Relaxed structures: SrMg6Ga2

In SrMg6Ga2, one Mg atom in 24 (site 1 of 3) was replaced by Al, Cd or In. All runs used one cell of 36 atoms, in which the atoms and the lattice relaxed.

SrMg6Ga2 (P4/mmm), relaxed in PBEsol:
{"group": "P4/mmm", "cell": {"a": 4.519, "c": 10.213}, "sites": [["Ga", "2h", 0.5, 0.5, 0.1228], ["Mg", "1b", 0, 0, 0.5], ["Mg", "1d", 0.5, 0.5, 0.5], ["Mg", "4i", 0, 0.5, 0.281], ["Sr", "1a", 0, 0, 0]]}

SrMg6Ga2 (P4/mmm), relaxed in r2SCAN+rVV10:
{"group": "P4/mmm", "cell": {"a": 4.532, "c": 10.203}, "sites": [["Ga", "2h", 0.5, 0.5, 0.1235], ["Mg", "1b", 0, 0, 0.5], ["Mg", "1d", 0.5, 0.5, 0.5], ["Mg", "4i", 0, 0.5, 0.2816], ["Sr", "1a", 0, 0, 0]]}

Al substituting for Mg (site 1 of 3) in SrMg6Ga2 (P4/mmm), 1 in 24, relaxed in r2SCAN:
{"group": "I4/mmm", "cell": {"a": 9.07, "c": 20.328}, "sites": [["Al", "2a", 0, 0, 0], ["Ga", "16m", 0.249, 0.249, 0.1876], ["Mg", "2b", 0, 0, 0.5], ["Mg", "4c", 0, 0.5, 0], ["Mg", "8h", 0.2465, 0.2465, 0], ["Mg", "16n", 0, 0.2457, 0.1076], ["Mg", "16n", 0, 0.2515, 0.3919], ["Sr", "4d", 0, 0.5, 0.25], ["Sr", "4e", 0, 0, 0.2522]]}

Al substituting for Mg (site 1 of 3) in SrMg6Ga2 (P4/mmm), 1 in 24, relaxed in PBEsol:
{"group": "I4/mmm", "cell": {"a": 9.006, "c": 20.351}, "sites": [["Al", "2a", 0, 0, 0], ["Ga", "16m", 0.2491, 0.2491, 0.1883], ["Mg", "2b", 0, 0, 0.5], ["Mg", "4c", 0, 0.5, 0], ["Mg", "8h", 0.2465, 0.2465, 0], ["Mg", "16n", 0, 0.246, 0.1081], ["Mg", "16n", 0, 0.2515, 0.3915], ["Sr", "4d", 0, 0.5, 0.25], ["Sr", "4e", 0, 0, 0.2521]]}

Al substituting for Mg (site 1 of 3) in SrMg6Ga2 (P4/mmm), 1 in 24, relaxed in r2SCAN+rVV10:
{"group": "I4/mmm", "cell": {"a": 9.041, "c": 20.294}, "sites": [["Al", "2a", 0, 0, 0], ["Ga", "16m", 0.2491, 0.2491, 0.1878], ["Mg", "2b", 0, 0, 0.5], ["Mg", "4c", 0, 0.5, 0], ["Mg", "8h", 0.2464, 0.2464, 0], ["Mg", "16n", 0, 0.2458, 0.1077], ["Mg", "16n", 0, 0.2515, 0.3918], ["Sr", "4d", 0, 0.5, 0.25], ["Sr", "4e", 0, 0, 0.2522]]}

Cd substituting for Mg (site 1 of 3) in SrMg6Ga2 (P4/mmm), 1 in 24, relaxed in r2SCAN:
{"group": "I4/mmm", "cell": {"a": 9.089, "c": 20.342}, "sites": [["Cd", "2a", 0, 0, 0], ["Ga", "16m", 0.2494, 0.2494, 0.1876], ["Mg", "2b", 0, 0, 0.5], ["Mg", "4c", 0, 0.5, 0], ["Mg", "8h", 0.2484, 0.2484, 0], ["Mg", "16n", 0, 0.2472, 0.1081], ["Mg", "16n", 0, 0.2508, 0.3916], ["Sr", "4d", 0, 0.5, 0.25], ["Sr", "4e", 0, 0, 0.2512]]}

Cd substituting for Mg (site 1 of 3) in SrMg6Ga2 (P4/mmm), 1 in 24, relaxed in PBEsol:
{"group": "I4/mmm", "cell": {"a": 9.027, "c": 20.333}, "sites": [["Cd", "2a", 0, 0, 0], ["Ga", "16m", 0.2493, 0.2493, 0.1882], ["Mg", "2b", 0, 0, 0.5], ["Mg", "4c", 0, 0.5, 0], ["Mg", "8h", 0.248, 0.248, 0], ["Mg", "16n", 0, 0.2471, 0.1085], ["Mg", "16n", 0, 0.2508, 0.3912], ["Sr", "4d", 0, 0.5, 0.25], ["Sr", "4e", 0, 0, 0.2512]]}

Cd substituting for Mg (site 1 of 3) in SrMg6Ga2 (P4/mmm), 1 in 24, relaxed in r2SCAN+rVV10:
{"group": "I4/mmm", "cell": {"a": 9.059, "c": 20.299}, "sites": [["Cd", "2a", 0, 0, 0], ["Ga", "16m", 0.2493, 0.2493, 0.1878], ["Mg", "2b", 0, 0, 0.5], ["Mg", "4c", 0, 0.5, 0], ["Mg", "8h", 0.2483, 0.2483, 0], ["Mg", "16n", 0, 0.2471, 0.1082], ["Mg", "16n", 0, 0.2509, 0.3915], ["Sr", "4d", 0, 0.5, 0.25], ["Sr", "4e", 0, 0, 0.2512]]}

In substituting for Mg (site 1 of 3) in SrMg6Ga2 (P4/mmm), 1 in 24, relaxed in r2SCAN:
{"group": "I4/mmm", "cell": {"a": 9.078, "c": 20.454}, "sites": [["Ga", "16m", 0.2493, 0.2493, 0.188], ["In", "2a", 0, 0, 0], ["Mg", "2b", 0, 0, 0.5], ["Mg", "4c", 0, 0.5, 0], ["Mg", "8h", 0.2496, 0.2496, 0], ["Mg", "16n", 0, 0.2493, 0.1088], ["Mg", "16n", 0, 0.2506, 0.3914], ["Sr", "4d", 0, 0.5, 0.25], ["Sr", "4e", 0, 0, 0.2516]]}

In substituting for Mg (site 1 of 3) in SrMg6Ga2 (P4/mmm), 1 in 24, relaxed in PBEsol:
{"group": "I4/mmm", "cell": {"a": 9.019, "c": 20.439}, "sites": [["Ga", "16m", 0.2494, 0.2494, 0.1886], ["In", "2a", 0, 0, 0], ["Mg", "2b", 0, 0, 0.5], ["Mg", "4c", 0, 0.5, 0], ["Mg", "8h", 0.2495, 0.2495, 0], ["Mg", "16n", 0, 0.2493, 0.1093], ["Mg", "16n", 0, 0.2506, 0.391], ["Sr", "4d", 0, 0.5, 0.25], ["Sr", "4e", 0, 0, 0.2515]]}

In substituting for Mg (site 1 of 3) in SrMg6Ga2 (P4/mmm), 1 in 24, relaxed in r2SCAN+rVV10:
{"group": "I4/mmm", "cell": {"a": 9.05, "c": 20.401}, "sites": [["Ga", "16m", 0.2493, 0.2493, 0.1881], ["In", "2a", 0, 0, 0], ["Mg", "2b", 0, 0, 0.5], ["Mg", "4c", 0, 0.5, 0], ["Mg", "8h", 0.2495, 0.2495, 0], ["Mg", "16n", 0, 0.2491, 0.1089], ["Mg", "16n", 0, 0.2507, 0.3913], ["Sr", "4d", 0, 0.5, 0.25], ["Sr", "4e", 0, 0, 0.2516]]}
